Relaxed structures: MoSeTe

Sheets with different numbers of (0001) layers were taken from layered MoSeTe, stacked as in the bulk. Indices refer to the conventional cell of the ordered crystal (P-3m1). Each sheet stands free in vacuum, and its atoms and in-plane lattice relaxed.

A sheet of MoSeTe (P-3m1), 4 layers, relaxed in PBE+D3(BJ):
12
Lattice="3.3886 0 0 -1.6943 2.9346 0 0 0 36.2129" pbc="T T F"
Te 1.694 0.978 6.472
Mo 0 1.956 8.345
Se 1.694 0.978 9.967
Se 0 1.956 12.975
Mo 1.694 0.978 14.596
Te 0 1.956 16.47
Te 1.694 0.978 19.743
Mo 0 1.956 21.617
Se 1.694 0.978 23.238
Se 0 1.956 26.246
Mo 1.694 0.978 27.868
Te 0 1.956 29.741
